SrCuZnGa (R3m)

SrCuZnGa was built from SrPdZnGa (R3m) by replacing Pd by Cu.

Method
Our DFT code relaxed the cell in r2SCAN, with our DFT code's soft PAW datasets, plane waves to 500 eV, Gaussian smearing of 0.1 eV. A copy was also relaxed with PBEsol (our DFT code).

Computing times, on virtual CPUs of a shared AMD EPYC server
Method | k-points | One run
r2SCAN (our DFT code) | 11×11×11 | 92 s on 1 CPU
PBEsol (our DFT code) | 11×11×11 | 46 s on 1 CPU
TM (VASP) | 11×11×11 | not given
r2SCAN+rVV10 (VASP) | 11×11×11 | not given
HSE06 (our DFT code) | 9×9×9 | 2.7 min on 6 CPUs
HISS (our DFT code) | 9×9×9 | 89 s on 6 CPUs
One run is the wall time to compute the 4-atom cell from scratch, at fixed geometry with those k-points, plus any analysis of its bands, orbitals and charges, which differs between methods.

The plasma energy is the unscreened one, from the bands' slopes on the Fermi surface, which was sampled on a fine grid of its own, and not on the k-mesh. It is not the plasmon's energy, which is shifted by transitions between bands. Among metals that have been measured, Drude fits to optical data mostly come within 10% of such values for simple and noble metals. They are up to about 40% lower for transition metals and their compounds, and lower still for strongly correlated ones. The mean over directions is a root mean square, and can be far from the value in any one direction: here the values in the basal plane and along c differ by a factor of up to 1.8. The resistivity is only the part that phonons cause in a perfect, ordered crystal, by the Boltzmann equation with harmonic phonons and no thermal expansion. In tests, half of 74 compounds measured 1.1 to 2 times r2SCAN's value, or 1.2 to 2.1 times PBEsol's, in part from their defects. A quarter measured more, carbides often several times as much, and a few about a third less than was computed. The mean over directions is the inverse of the mean conductivity, and is near a polycrystal's value.

Properties
Property | Method and value
Formation energy (eV/atom) | r2SCAN gives −0.291, PBEsol gives −0.251
Volume per atom (Å³) | r2SCAN gives 21.86, PBEsol gives 21.32
Resistivity from phonons at 300 K (mean over directions), in μΩ cm | r2SCAN gives 27.9, PBEsol gives 26.2
Drude plasma energy (mean over directions), in eV | r2SCAN gives 5.19, PBEsol gives 5.20

It has no band gap in r2SCAN. It has none in HSE06 or HISS either.

Stability
At 0 K, r2SCAN finds no imaginary vibration in a supercell of 256 atoms.

Structure
The crystal is trigonal (R3m). Its primitive cell in POSCAR format:
SrCuZnGa
1.0
-4.2742 0 0
2.1371 -3.7015 0
2.1371 1.2338 5.5272
Zn Ga Sr Cu
1 1 1 1
Direct
0.964 0.482 0.446
0.3863 0.1932 0.5795
0.9947 0.9974 0.9921
0.617 0.8085 0.4255